TiTa2C2 (C2/c)

The starting structure is a calculated one from the Alexandria database (agm005844866).

We optimised the atoms and lattice with plane-wave r2SCAN in our DFT code, keeping the symmetry. We then ran the hybrid HSE06 (our DFT code) on the result. For comparison we relaxed it with PBEsol (our DFT code) and the machine-learned potential PET-OMAD-S.

Computing times, on virtual CPUs of a shared Intel Xeon server
Method | k-points | One run
r2SCAN (our DFT code) | 7×7×6 | 1.7 min on 2 CPUs
r2SCAN (VASP) | 7×7×6 | not given
PBEsol (our DFT code) | 7×7×6 | 2.6 min on 1 CPU
HSE06 (our DFT code) | 7×7×6 | 3.3 min on 6 CPUs
PET-OMAD-S | n/a | under 1 s on 1 CPU
One run is the wall time to compute the 10-atom cell from scratch, at fixed geometry with those k-points, plus any analysis of its bands, orbitals and charges, which differs between methods.

The formation energy's elemental references include diamond-cubic C. HSE06 tends to make a metal's bands too wide and its moments too large, so a GGA is often nearer to measurement. The density of states is a broadened average over interpolated bands, and can be 20% or more from the value at the Fermi level itself.

data_TiTa2C2
_symmetry_space_group_name_H-M 'C2/c'
_symmetry_Int_Tables_number 15
_cell_length_a 5.368
_cell_length_b 9.317
_cell_length_c 5.384
_cell_angle_alpha 90
_cell_angle_beta 109.68
_cell_angle_gamma 90
loop_
_atom_site_label
_atom_site_fract_x
_atom_site_fract_y
_atom_site_fract_z
C1 0.2477 0.0825 0.0013
Ti1 0 0.0712 0.25
Ta1 0 0.4284 0.25
Ta2 0 0.2476 0.75

At 0 K, PBEsol finds no imaginary vibration at the zone centre.

Property | r2SCAN | HSE06 | PBEsol | PET-OMAD-S
Formation energy (eV/atom) | −0.779 | n/a | −0.723 | −0.767
Volume per atom (Å³) | 12.68 | n/a | 12.46 | 12.45
Bulk modulus (GPa) | n/a | n/a | 234 | 222
Density of states at E_F (states/eV per atom) | 0.51 | 0.42 | 0.55 | n/a
Shear modulus (GPa) | n/a | n/a | 112 | 121
Debye temperature from elasticity (K) | n/a | n/a | 447 | 462
Highest phonon at Γ (cm⁻¹) | n/a | n/a | 727 | 734

It has no band gap in r2SCAN, and the states at the Fermi level are mainly Ta d and Ti d. It has none in HSE06 either.